Relaxed structures: SiS2

In SiS2, a fraction x of the Si atoms was replaced by Sn. Every composition used one cell of 12 atoms with 4 of these sites, and the atoms and the lattice relaxed.

SnSi3S8 (P-4), relaxed in PBEsol (VASP):
{"group": "P-4", "cell": {"a": 5.55, "c": 9.0}, "sites": [["S", "4h", 0.2414, 0.7232, 0.3564], ["S", "4h", 0.2468, 0.2745, 0.1152], ["Si", "1c", 0.5, 0.5, 0], ["Si", "2g", 0, 0.5, 0.2353], ["Sn", "1b", 0, 0, 0.5]]}

SnSiS4 (I-4), relaxed in r2SCAN (VASP):
{"group": "I-4", "cell": {"a": 5.746, "c": 9.233}, "sites": [["S", "8g", 0.2188, 0.731, 0.3677], ["Si", "2c", 0, 0.5, 0.25], ["Sn", "2a", 0, 0, 0]]}

Sn3SiS8 (P-4), relaxed in PBEsol (VASP):
{"group": "P-4", "cell": {"a": 5.681, "c": 9.67}, "sites": [["S", "4h", 0.2472, 0.2572, 0.6342], ["S", "4h", 0.2587, 0.7194, 0.8906], ["Si", "1c", 0.5, 0.5, 0], ["Sn", "1b", 0, 0, 0.5], ["Sn", "2g", 0, 0.5, 0.2345]]}
